Relaxed structures: Zn5S3Se2

Films of Zn5S3Se2 with (11-20) faces were cut to different thicknesses. Each has the bulk's composition, and bare surfaces. Indices refer to the conventional cell of the ordered crystal (R3m). The in-plane lattice was held at the bulk's, and all atoms relaxed.

The (11-20) surface of Zn5S3Se2 (R3m), 3.9 Å film, relaxed in PBE (VASP):
20
Lattice="16.2503 0 0 -0.9504 6.7403 0 0 0 14.965" pbc="T T F"
Se 8.763 0.182 6.249
Se 14.581 5.332 6.248
S 5.262 1.932 6.432
S 11.685 2.743 6.437
S 1.842 3.591 6.42
Zn -0.327 3.538 7.139
Zn 6.541 0.196 7.185
Zn 3.112 1.862 7.203
Zn 9.571 2.261 7.16
Zn 12.436 4.761 7.185
Zn 0.148 0.168 7.826
Zn 12.912 1.391 7.78
Zn 6.066 3.567 7.78
Zn 2.637 5.233 7.762
Zn 9.096 5.632 7.805
S 2.317 0.221 8.545
S 4.787 5.303 8.533
S 11.209 6.113 8.528
Se 15.057 1.962 8.717
Se 8.287 3.553 8.716

The (11-20) surface of Zn5S3Se2 (R3m), 5.9 Å film, relaxed in PBE (VASP):
30
Lattice="16.2503 0 0 -0.9504 6.7403 0 0 0 16.93" pbc="T T F"
Se 14.609 5.576 6.29
Se 7.909 6.707 6.288
S 5.31 1.983 6.438
S 11.805 2.664 6.424
S 1.96 3.778 6.438
Zn 9.63 2.168 6.834
Zn -0.272 3.68 6.835
Zn 6.543 0.135 6.918
Zn 3.091 1.864 6.942
Zn 12.424 4.793 6.93
S 2.31 0.279 8.465
Zn 12.599 1.769 8.465
Se 15.086 2.093 8.465
Zn 5.866 3.073 8.465
Se 8.345 3.452 8.465
Zn 2.498 4.898 8.465
S 4.852 5.273 8.465
Zn 8.816 5.891 8.465
S 11.23 6.121 8.465
Zn 15.231 6.611 8.465
Zn 6.543 0.135 10.012
Zn 3.091 1.864 9.988
Zn 12.424 4.793 10
Zn 9.63 2.168 10.096
Zn -0.272 3.68 10.095
S 5.31 1.983 10.492
S 11.805 2.664 10.506
S 1.96 3.778 10.492
Se 14.609 5.576 10.64
Se 7.909 6.707 10.642

The (11-20) surface of Zn5S3Se2 (R3m), 7.9 Å film, relaxed in PBE (VASP):
40
Lattice="16.2503 0 0 -0.9504 6.7403 0 0 0 18.895" pbc="T T F"
Se 8.843 0.025 6.222
Se 14.628 5.532 6.229
S 5.322 1.97 6.442
S 11.799 2.705 6.422
S 1.961 3.738 6.431
Zn 9.638 2.185 6.897
Zn -0.262 3.672 6.9
Zn 6.573 0.157 7.023
Zn 12.469 4.802 7.017
Zn 3.128 1.875 7.052
Zn 8.896 5.873 8.274
Zn -0.939 6.653 8.299
Zn 12.626 1.747 8.373
Zn 5.906 3.142 8.362
Zn 2.509 4.932 8.356
S 2.354 0.297 8.533
Se 15.098 2.083 8.496
Se 8.376 3.472 8.507
S 4.852 5.29 8.518
S 11.258 6.13 8.495
Se 8.851 0.102 10.388
S 5.327 1.92 10.377
S 11.733 2.76 10.4
S 1.878 3.667 10.362
Se 14.623 5.453 10.399
Zn 2.984 1.562 10.539
Zn 12.15 5.117 10.522
Zn 5.431 6.513 10.533
Zn 9.371 2.503 10.621
Zn -0.463 3.283 10.596
Zn 2.653 5.245 11.843
Zn 12.944 1.432 11.878
Zn 6.097 3.527 11.872
Zn 0.214 0.301 11.995
Zn 9.163 5.555 11.998
S 2.436 0.368 12.464
S 4.847 5.34 12.453
S 11.323 6.075 12.473
Se 15.103 2.162 12.666
Se 8.367 3.395 12.673
